Relaxed structures: Pd2Cu5

In Pd2Cu5, every Pd atom was replaced by Ni or Ag. Each began in the structure of Pd2Cu5, and the atoms and the lattice relaxed within its symmetry.

Pd2Cu5 (C2/c), relaxed in PBEsol (GPAW):
{"group": "C2/c", "cell": {"a": 11.606, "b": 4.44, "c": 6.772, "beta": 92.92}, "sites": [["Cu", "4e", 0, 0.3257, 0.75], ["Cu", "8f", 0.1479, 0.3273, 0.4633], ["Cu", "8f", 0.2134, 0.1734, 0.8163], ["Pd", "8f", 0.0754, 0.1794, 0.1045]]}

Ni2Cu5 (C2/c), relaxed in PBEsol (GPAW):
{"group": "C2/c", "cell": {"a": 11.103, "b": 4.33, "c": 6.474, "beta": 92.57}, "sites": [["Cu", "4e", 0, 0.3326, 0.75], ["Cu", "8f", 0.1414, 0.3331, 0.4642], ["Cu", "8f", 0.2145, 0.1648, 0.8217], ["Ni", "8f", 0.0698, 0.1652, 0.1076]]}

Ag2Cu5 (C2/c), relaxed in PBEsol (GPAW):
{"group": "C2/c", "cell": {"a": 11.851, "b": 4.526, "c": 6.813, "beta": 93.36}, "sites": [["Ag", "8f", 0.0758, 0.1731, 0.1054], ["Cu", "4e", 0, 0.3348, 0.75], ["Cu", "8f", 0.1511, 0.3342, 0.4648], ["Cu", "8f", 0.214, 0.1767, 0.8165]]}

Ni2Cu5 (C2/c), held on the lattice of Pd2Cu5, relaxed in r2SCAN (VASP):
{"group": "C2/c", "cell": {"a": 11.664, "b": 4.45, "c": 6.799, "beta": 92.99}, "sites": [["Cu", "4e", 0, 0.3284, 0.75], ["Cu", "8f", 0.1404, 0.3293, 0.464], ["Cu", "8f", 0.2144, 0.1674, 0.8221], ["Ni", "8f", 0.0689, 0.1684, 0.108]]}

Ni2Cu5 (C2/c), held on the lattice of Pd2Cu5, relaxed in PBEsol (GPAW):
{"group": "C2/c", "cell": {"a": 11.605, "b": 4.44, "c": 6.772, "beta": 92.91}, "sites": [["Cu", "4e", 0, 0.329, 0.75], ["Cu", "8f", 0.1405, 0.3298, 0.4641], ["Cu", "8f", 0.2144, 0.167, 0.8221], ["Ni", "8f", 0.0688, 0.1677, 0.108]]}
